Relaxed structures: GeSiC3

In GeSiC3, every Ge atom was replaced by Sn or Pb. Each began in the structure of GeSiC3, and the atoms and the lattice relaxed within its symmetry.

SnSiC3 (R-3m), unstable to distortion according to a learned potential, relaxed in rVV10:
{"group": "R-3m", "cell": {"a": 3.26, "c": 40.51}, "sites": [["C", "6c", 0, 0, 0.1743], ["C", "6c", 0, 0, 0.2105], ["C", "6c", 0, 0, 0.3771], ["Si", "6c", 0, 0, 0.0294], ["Sn", "6c", 0, 0, 0.4326]]}

PbSiC3 (R-3m), unstable to distortion according to a learned potential, relaxed in rVV10:
{"group": "R-3m", "cell": {"a": 3.189, "c": 53.996}, "sites": [["C", "6c", 0, 0, 0.1738], ["C", "6c", 0, 0, 0.1984], ["C", "6c", 0, 0, 0.3669], ["Pb", "6c", 0, 0, 0.4407], ["Si", "6c", 0, 0, 0.0333]]}

SnSiC3 (R-3m), held on the lattice of GeSiC3, relaxed in r2SCAN+rVV10:
{"group": "R-3m", "cell": {"a": 3.061, "c": 37.946}, "sites": [["C", "6c", 0, 0, 0.1737], ["C", "6c", 0, 0, 0.2113], ["C", "6c", 0, 0, 0.3765], ["Si", "6c", 0, 0, 0.0291], ["Sn", "6c", 0, 0, 0.4311]]}

SnSiC3 (R-3m), held on the lattice of GeSiC3, relaxed in rVV10:
{"group": "R-3m", "cell": {"a": 3.101, "c": 38.336}, "sites": [["C", "6c", 0, 0, 0.1737], ["C", "6c", 0, 0, 0.2111], ["C", "6c", 0, 0, 0.3763], ["Si", "6c", 0, 0, 0.029], ["Sn", "6c", 0, 0, 0.4311]]}
